Fe3Si4 (I4/mmm)

This crystal was modelled from Mn3Si4 (I4/mmm) by replacing Mn by Fe.

The geometry is from r2SCAN (500 eV cutoff) under symmetry constraints. Values from PBEsol and the machine-learned potential PET-OMat-S follow a separate relaxation.

Computing times, on virtual CPUs of a shared Intel Xeon server
Method | k-points | One run
r2SCAN | 14×14×14 | 2.8 min on 2 CPUs
PBEsol | 14×14×14 | 3.2 min on 1 CPU
r2SCAN (second run) | 14×14×14 | 87 s on 2 CPUs
PET-OMat-S | n/a | 1 s on 1 CPU
PBEsol+DMFT (w2dynamics) | 14×14×14 | not given
One run is the wall time to compute the 7-atom cell from scratch, at fixed geometry with those k-points, plus any analysis of its bands, orbitals and charges, which differs between methods. DMFT's k-points and times are for primitive cells, which can have fewer atoms, and one run covers its bands and all the iterations of its loop.

r2SCAN tends to overstate a metal's moments. The density of states is a broadened average over interpolated bands, and can be 20% or more from the value at the Fermi level itself. Bulk Fe3Si4 was computed with parallel spins. At its relaxed geometry under PBEsol, the lower of two antiparallel starts ends within 15 meV per magnetic atom, so the true order is left open.

Formation energy (eV/atom): r2SCAN gives −0.148, PBEsol gives −0.471, PET-OMat-S gives −0.331
Spin moment per atom (μB): r2SCAN gives 0.29, PBEsol gives 0.28
Volume per atom (Å³): r2SCAN gives 10.76, PBEsol gives 10.79, PET-OMat-S gives 11.15
Bulk modulus (GPa): PBEsol gives 222, PET-OMat-S gives 182
Density of states at E_F (states/eV per atom): r2SCAN gives 0.23, PBEsol gives 0.32
Shear modulus (GPa): PBEsol gives 79, PET-OMat-S gives 61
Debye temperature from elasticity (K): PBEsol gives 542, PET-OMat-S gives 479
Highest phonon at Γ (cm⁻¹): r2SCAN gives 500, PBEsol gives 487, PET-OMat-S gives 478

It has no band gap in r2SCAN, and the states at the Fermi level are mainly Fe d. Dynamical mean-field theory (PBEsol+DMFT in w2dynamics; U = 6.6 eV and J = 0.82 eV on Fe d) describes the paramagnet at 600 K. Such results depend on U and J. The paramagnet is a metal whose quasiparticles are damped, so its mass enhancement is rough. It has a mass enhancement of 2.0 and no large unscreened d moment.

At 0 K, r2SCAN finds no imaginary vibration at the zone centre.

The crystal is tetragonal (I4/mmm). Its primitive cell in POSCAR format:
Fe3Si4
1.0
0 -2.8922 0
-2.8922 0 0
1.4461 -1.4461 -9.006
Si Fe
4 3
Direct
0.2902 0.7098 0.4196
0.7098 0.2902 0.5804
0.4302 0.5698 0.1396
0.5698 0.4302 0.8604
0 0 0
0.1515 0.8485 0.697
0.8485 0.1515 0.303